Li4SbFe3O8 (C2/m)

The starting structure is Materials Project mp-780303.

Method
VASP relaxed the atoms and the lattice in PBE+U, with PBE PAW potentials (Li_sv, O, Fe_pv, Sb), a 520 eV cutoff, Gaussian smearing of 0.05 eV, U = 5.3 eV on Fe d and 5×5×5 k-points along the computed cell's own vectors. r2SCAN was run once at that geometry, with no U, from the same starting spins. The spins are collinear and spin–orbit coupling is left out, so no moment has an orbital part. An atom's moment is the part within a sphere round it, so the atoms' moments needn't add up to the cell's. In a test, such moments on V to Ni lay typically 0.2 to 0.4 μB from measured ordered moments. In a test, a search of spin orders like the one below ended with antiparallel spins for three in four known antiferromagnets, and with parallel ones for seven in eight ferromagnets.

Computing times, on virtual CPUs of a shared server
Method | k-points | Work | Runs | Total CPU time
PBE+U (VASP) | 5×5×5 | 1 cell of 16 atoms, relaxed | 7 | 3 h
r2SCAN (VASP) | 5×5×5 | 1 cell of 16 atoms, fixed geometry | 1 | 48 min
A total includes any relaxation, mostly from another method's geometry, and further runs for band edges, spin states, other properties or references, whose cells and meshes can differ.

The PBE+U formation energy is against the pure elements, each relaxed by the same method but with no U on Fe. It includes the fitted corrections of Wang et al. (2021) that the Materials Project uses: −0.687 eV for each O and −2.256 eV for each Fe. In a test on known compounds, such values lay typically 0.05 eV per atom from measured enthalpies, and over 0.18 in one case of ten. It doesn't show whether the crystal is stable against other compounds.

Structure
The crystal is monoclinic (C2/m). Its 16-atom cell in fractional coordinates:
a, b, c = 6.059, 6.059, 6.029 Å; α, β, γ = 118.47°, 118.47°, 60.22°
Li 0.5 0.5 0
Li 0 0.5 0.5
Li 0 0 0
Li 0.5 0 0.5
O 0.729 0.729 0.7464
O 0.2463 0.762 0.2686
O 0.2286 0.2286 0.7244
O 0.271 0.271 0.2536
O 0.762 0.2463 0.2686
O 0.7537 0.238 0.7314
O 0.7714 0.7714 0.2756
O 0.238 0.7537 0.7314
Fe 0.5 0 0
Fe 0.5 0.5 0.5
Fe 0 0.5 0
Sb 0 0 0.5

Spin moments in μB, in the same order of atoms:
PBE+U: 0.00 0.00 0.00 0.00 −0.04 −0.05 0.05 −0.04 −0.05 −0.05 0.05 −0.05 3.71 −4.27 3.71 −0.01
r2SCAN: 0.00 0.00 0.00 0.00 0.07 −0.02 0.11 0.07 −0.02 −0.02 0.11 −0.02 3.75 −3.91 3.75 −0.01

Results
Net spin moment of the 16-atom cell: PBE+U gives 3.00 μB, r2SCAN gives 3.94 μB
Formation energy: PBE+U gives −1.960 eV/atom
Volume: PBE+U gives 10.02 Å³ per atom

In PBE+U the state given has antiparallel spins that don't cancel, and a gap at the computed k-points. Its spins started with sizes of 5 μB on Fe. The crystal was first relaxed from a start with parallel spins, and two other patterns of signs were then tried at that geometry. The lower lay 10 meV per atom of Fe below the first state, so it was relaxed in its turn and is the one given. The first had parallel spins, with a net moment of 13.00 μB for this cell. So small a difference leaves the true order open. The relaxation kept the symmetry of the atoms and their starting spins. Any distortions of under 0.02 Å were then averaged out. r2SCAN reached another spin state than PBE+U did.